Relaxed structures: CuGaS2

One point defect at a time was put into strained CuGaS2: S vacancy (next to 3 Cu and 1 Ga); Cu vacancy. The perfect cell has 36 atoms. Its lattice was held, and the atoms relaxed.

CuGaS2 (P3m1), under -4.5% of biaxial strain in the (0001) plane, relaxed in PBE (VASP):
{"group": "P3m1", "cell": {"a": 3.645, "c": 6.382}, "sites": [["Cu", "1c", "2/3", "1/3", 0.0029], ["Ga", "1a", 0, 0, 0.4728], ["S", "1a", 0, 0, 0.1273], ["S", "1c", "2/3", "1/3", 0.6453]]}

A neutral S vacancy (next to 3 Cu and 1 Ga) in CuGaS2 (P3m1), under -4.5% of biaxial strain in the (0001) plane, 36-atom cell, relaxed in PBE (VASP):
{"group": "R3m", "cell": {"a": 10.934, "c": 19.146}, "sites": [["Cu", "9b", 0.0796, 0.1593, 0.3014], ["Cu", "9b", 0.1055, 0.5527, 0.3319], ["Cu", "9b", 0.1109, 0.2218, 0.0019], ["Ga", "3a", 0, 0, 0.1981], ["Ga", "3a", 0, 0, 0.5132], ["Ga", "3a", 0, 0, 0.8436], ["Ga", "18c", 0.0019, 0.3333, 0.1772], ["S", "3a", 0, 0, 0.6282], ["S", "3a", 0, 0, 0.9593], ["S", "9b", 0.1084, 0.2167, 0.1223], ["S", "9b", 0.11, 0.2201, 0.4549], ["S", "9b", 0.1102, 0.5551, 0.4538], ["S", "18c", 0.0027, 0.3235, 0.2934]]}

A neutral Cu vacancy in CuGaS2 (P3m1), under -4.5% of biaxial strain in the (0001) plane, 36-atom cell, relaxed in PBE (VASP):
{"group": "R3m", "cell": {"a": 10.934, "c": 19.146}, "sites": [["Cu", "3a", 0, 0, 0.1084], ["Cu", "3a", 0, 0, 0.7751], ["Cu", "18c", 0.0103, 0.3372, 0.1063], ["Ga", "9b", 0.2197, 0.1099, 0.6214], ["Ga", "9b", 0.2213, 0.4425, 0.6198], ["Ga", "9b", 0.2216, 0.1108, 0.2888], ["S", "3a", 0, 0, 0.2291], ["S", "3a", 0, 0, 0.5651], ["S", "3a", 0, 0, 0.8972], ["S", "9b", 0.2012, 0.1006, 0.4027], ["S", "9b", 0.2214, 0.4428, 0.736], ["S", "9b", 0.2215, 0.4429, 0.4043], ["S", "18c", 0.0012, 0.3334, 0.2299]]}
